Relaxed structures: HfSn2S6

Hydrostatic pressure was applied to HfSn2S6. The atoms and the lattice relaxed at each pressure.

HfSn2S6 (R-3), relaxed in optB86b-vdW (VASP):
{"group": "R-3", "cell": {"a": 6.356, "c": 17.761}, "sites": [["Hf", "3a", 0, 0, 0], ["S", "18f", 0.001, 0.3321, 0.9168], ["Sn", "6c", 0, 0, 0.3337]]}

HfSn2S6 (R-3), relaxed in optPBE-vdW (VASP):
{"group": "R-3", "cell": {"a": 6.43, "c": 18.239}, "sites": [["Hf", "3a", 0, 0, 0], ["S", "18f", 0.0006, 0.669, 0.919], ["Sn", "6c", 0, 0, 0.3336]]}

HfSn2S6 (R-3), relaxed in r2SCAN+rVV10 (VASP):
{"group": "R-3", "cell": {"a": 6.335, "c": 17.898}, "sites": [["Hf", "3a", 0, 0, 0], ["S", "18f", 0.0003, 0.6674, 0.7481], ["Sn", "6c", 0, 0, 0.3336]]}

HfSn2S6 (R-3), relaxed in HSE06+D3(BJ) (our DFT code):
{"group": "R-3", "cell": {"a": 6.282, "c": 17.276}, "sites": [["Hf", "3a", 0, 0, 0], ["S", "18f", 0.0011, 0.6656, 0.9159], ["Sn", "6c", 0, 0, 0.3338]]}

HfSn2S6 (R-3), relaxed in optB88-vdW (CP2K):
{"group": "R-3", "cell": {"a": 6.436, "c": 17.568}, "sites": [["Hf", "3a", 0, 0, 0], ["S", "18f", 0.0009, 0.3287, 0.9158], ["Sn", "6c", 0, 0, 0.3337]]}

HfSn2S6 (R-3), at 0.5 GPa, relaxed in r2SCAN+D3(BJ) (our DFT code):
{"group": "R-3", "cell": {"a": 6.33, "c": 17.657}, "sites": [["Hf", "3a", 0, 0, 0], ["S", "18f", 0.0001, 0.6676, 0.2509], ["Sn", "6c", 0, 0, 0.3337]]}

HfSn2S6 (R-3), at 0.5 GPa, relaxed in rVV10 (our DFT code):
{"group": "R-3", "cell": {"a": 6.447, "c": 17.445}, "sites": [["Hf", "3a", 0, 0, 0], ["S", "18f", 0.0012, 0.3317, 0.9152], ["Sn", "6c", 0, 0, 0.3338]]}

HfSn2S6 (R-3), at 0.5 GPa, relaxed in optB86b-vdW (VASP):
{"group": "R-3", "cell": {"a": 6.343, "c": 17.521}, "sites": [["Hf", "3a", 0, 0, 0], ["S", "18f", 0.0012, 0.3322, 0.9156], ["Sn", "6c", 0, 0, 0.3338]]}

HfSn2S6 (R-3), at 0.5 GPa, relaxed in r2SCAN+rVV10 (VASP):
{"group": "R-3", "cell": {"a": 6.323, "c": 17.661}, "sites": [["Hf", "3a", 0, 0, 0], ["S", "18f", 0.0004, 0.3329, 0.7492], ["Sn", "6c", 0, 0, 0.3337]]}

HfSn2S6 (R-3), at 0.5 GPa, relaxed in HSE06+D3(BJ) (our DFT code):
{"group": "R-3", "cell": {"a": 6.269, "c": 17.101}, "sites": [["Hf", "3a", 0, 0, 0], ["S", "18f", 0.001, 0.3321, 0.2483], ["Sn", "6c", 0, 0, 0.3339]]}

HfSn2S6 (R-3), at 0.5 GPa, relaxed in optB88-vdW (CP2K):
{"group": "R-3", "cell": {"a": 6.423, "c": 17.351}, "sites": [["Hf", "3a", 0, 0, 0], ["S", "18f", 0.001, 0.3287, 0.9148], ["Sn", "6c", 0, 0, 0.3337]]}

HfSn2S6 (R-3), at 1 GPa, relaxed in r2SCAN+D3(BJ) (our DFT code):
{"group": "R-3", "cell": {"a": 6.317, "c": 17.46}, "sites": [["Hf", "3a", 0, 0, 0], ["S", "18f", 0, 0.3323, 0.2499], ["Sn", "6c", 0, 0, 0.3338]]}

HfSn2S6 (R-3), at 1 GPa, relaxed in rVV10 (our DFT code):
{"group": "R-3", "cell": {"a": 6.434, "c": 17.275}, "sites": [["Hf", "3a", 0, 0, 0], ["S", "18f", 0.0013, 0.3317, 0.9143], ["Sn", "6c", 0, 0, 0.3338]]}

HfSn2S6 (R-3), at 1 GPa, relaxed in optB86b-vdW (VASP):
{"group": "R-3", "cell": {"a": 6.33, "c": 17.331}, "sites": [["Hf", "3a", 0, 0, 0], ["S", "18f", 0.0011, 0.6653, 0.5813], ["Sn", "6c", 0, 0, 0.3339]]}

HfSn2S6 (R-3), at 1 GPa, relaxed in r2SCAN+rVV10 (VASP):
{"group": "R-3", "cell": {"a": 6.311, "c": 17.468}, "sites": [["Hf", "3a", 0, 0, 0], ["S", "18f", 0.0005, 0.3328, 0.7502], ["Sn", "6c", 0, 0, 0.3337]]}

HfSn2S6 (R-3), at 1 GPa, relaxed in HSE06+D3(BJ) (our DFT code):
{"group": "R-3", "cell": {"a": 6.258, "c": 16.967}, "sites": [["Hf", "3a", 0, 0, 0], ["S", "18f", 0.0009, 0.6689, 0.2476], ["Sn", "6c", 0, 0, 0.3339]]}

HfSn2S6 (R-3), at 1 GPa, relaxed in optB88-vdW (CP2K):
{"group": "R-3", "cell": {"a": 6.411, "c": 17.173}, "sites": [["Hf", "3a", 0, 0, 0], ["S", "18f", 0.0011, 0.3288, 0.9139], ["Sn", "6c", 0, 0, 0.3337]]}

HfSn2S6 (R-3), at 1.5 GPa, relaxed in r2SCAN+D3(BJ) (our DFT code):
{"group": "R-3", "cell": {"a": 6.306, "c": 17.295}, "sites": [["Hf", "3a", 0, 0, 0], ["S", "18f", 0.0001, 0.3323, 0.7509], ["Sn", "6c", 0, 0, 0.3338]]}

HfSn2S6 (R-3), at 1.5 GPa, relaxed in rVV10 (our DFT code):
{"group": "R-3", "cell": {"a": 6.421, "c": 17.129}, "sites": [["Hf", "3a", 0, 0, 0], ["S", "18f", 0.0014, 0.3318, 0.9136], ["Sn", "6c", 0, 0, 0.3339]]}

HfSn2S6 (R-3), at 1.5 GPa, relaxed in optB86b-vdW (VASP):
{"group": "R-3", "cell": {"a": 6.318, "c": 17.169}, "sites": [["Hf", "3a", 0, 0, 0], ["S", "18f", 0.0011, 0.3359, 0.5805], ["Sn", "6c", 0, 0, 0.3339]]}

HfSn2S6 (R-3), at 1.5 GPa, relaxed in r2SCAN+rVV10 (VASP):
{"group": "R-3", "cell": {"a": 6.299, "c": 17.306}, "sites": [["Hf", "3a", 0, 0, 0], ["S", "18f", 0.0006, 0.6661, 0.4176], ["Sn", "6c", 0, 0, 0.3338]]}

HfSn2S6 (R-3), at 1.5 GPa, relaxed in HSE06+D3(BJ) (our DFT code):
{"group": "R-3", "cell": {"a": 6.245, "c": 16.839}, "sites": [["Hf", "3a", 0, 0, 0], ["S", "18f", 0.0007, 0.3317, 0.2469], ["Sn", "6c", 0, 0, 0.3341]]}

HfSn2S6 (R-3), at 1.5 GPa, relaxed in optB88-vdW (CP2K):
{"group": "R-3", "cell": {"a": 6.399, "c": 17.022}, "sites": [["Hf", "3a", 0, 0, 0], ["S", "18f", 0.0012, 0.3288, 0.9131], ["Sn", "6c", 0, 0, 0.3337]]}

HfSn2S6 (R-3), at 2 GPa, relaxed in r2SCAN+D3(BJ) (our DFT code):
{"group": "R-3", "cell": {"a": 6.294, "c": 17.154}, "sites": [["Hf", "3a", 0, 0, 0], ["S", "18f", 0.0001, 0.6679, 0.7516], ["Sn", "6c", 0, 0, 0.3339]]}

HfSn2S6 (R-3), at 2 GPa, relaxed in rVV10 (our DFT code):
{"group": "R-3", "cell": {"a": 6.409, "c": 17.003}, "sites": [["Hf", "3a", 0, 0, 0], ["S", "18f", 0.0015, 0.3364, 0.5796], ["Sn", "6c", 0, 0, 0.3339]]}

HfSn2S6 (R-3), at 2 GPa, relaxed in optB86b-vdW (VASP):
{"group": "R-3", "cell": {"a": 6.306, "c": 17.03}, "sites": [["Hf", "3a", 0, 0, 0], ["S", "18f", 0.0011, 0.665, 0.5797], ["Sn", "6c", 0, 0, 0.334]]}

HfSn2S6 (R-3), at 2 GPa, relaxed in optPBE-vdW (VASP):
{"group": "R-3", "cell": {"a": 6.375, "c": 17.365}, "sites": [["Hf", "3a", 0, 0, 0], ["S", "18f", 0.0012, 0.3319, 0.9148], ["Sn", "6c", 0, 0, 0.3338]]}

HfSn2S6 (R-3), at 2 GPa, relaxed in r2SCAN+rVV10 (VASP):
{"group": "R-3", "cell": {"a": 6.288, "c": 17.168}, "sites": [["Hf", "3a", 0, 0, 0], ["S", "18f", 0.0006, 0.3346, 0.4183], ["Sn", "6c", 0, 0, 0.3339]]}

HfSn2S6 (R-3), at 2 GPa, relaxed in HSE06+D3(BJ) (our DFT code):
{"group": "R-3", "cell": {"a": 6.235, "c": 16.731}, "sites": [["Hf", "3a", 0, 0, 0], ["S", "18f", 0.0007, 0.669, 0.2464], ["Sn", "6c", 0, 0, 0.3341]]}

HfSn2S6 (R-3), at 2 GPa, relaxed in optB88-vdW (CP2K):
{"group": "R-3", "cell": {"a": 6.388, "c": 16.89}, "sites": [["Hf", "3a", 0, 0, 0], ["S", "18f", 0.0012, 0.3289, 0.9125], ["Sn", "6c", 0, 0, 0.3337]]}
